InGaAlN3 (P21)

The starting structure is that of InGa2N3 (Cmc2_1), with 1/2 of the Ga replaced by Al in one ordered arrangement.

Method
Quantum ESPRESSO relaxed the cell in PBEsol, with PseudoDojo 0.4.1 norm-conserving PBEsol pseudopotentials, cutoffs of 80 Ry for the orbitals and 320 Ry for the density, and Gaussian smearing of 0.02 eV. That geometry also served for the hybrid HSE06@PBE (GPAW). A copy was also relaxed with the machine-learned potential SevenNet-l3i5.

Computing times, on virtual CPUs of a shared server
Method | k-points | One run
PBEsol (Quantum ESPRESSO) | 5×5×5 | 3.4 min on 6 CPUs
HSE06@PBE (GPAW) | 3×3×3 | not given
SevenNet-l3i5 | n/a | under 1 s on 1 CPU
One run is the wall time to compute the 12-atom cell from scratch, at fixed geometry with those k-points, plus any analysis of its bands, orbitals and charges, which differs between methods.

Structure
The crystal is monoclinic (P21). Its primitive cell in fractional coordinates:
a, b, c = 5.664, 5.276, 5.669 Å; α, β, γ = 90°, 119.87°, 90°
N 0.6737 0.8629 0.6398
N 0.0282 0.8519 0.3693
N 0.3263 0.3629 0.3602
N 0.9718 0.3519 0.6307
N 0.3004 0.9 0.9935
N 0.6996 0.4 0.0065
Al 0.0062 0.4924 0.3419
Al 0.9938 0.9924 0.6581
Ga 0.6669 0.4922 0.6579
Ga 0.3331 0.9922 0.3421
In 0.3222 0.4886 0.9967
In 0.6778 0.9886 0.0033

Stability
At 0 K, SevenNet-l3i5 finds no imaginary vibration in a supercell of 24 atoms.

Properties
Property | Method and value
Band gap (eV) | PBEsol gives 1.68, HSE06@PBE gives 2.86
Formation energy (eV/atom) | PBEsol gives −0.714, SevenNet-l3i5 gives −0.618
Volume per atom (Å³) | PBEsol gives 12.24, SevenNet-l3i5 gives 12.59
Bulk modulus (GPa) | SevenNet-l3i5 gives 159
Harmonic-mean electron mass (m_e) | PBEsol gives 0.184
Harmonic-mean hole mass (m_e) | PBEsol gives 0.46

In PBEsol the gap is direct; the valence edge is mainly N p; the conduction edge is mainly N s and In s.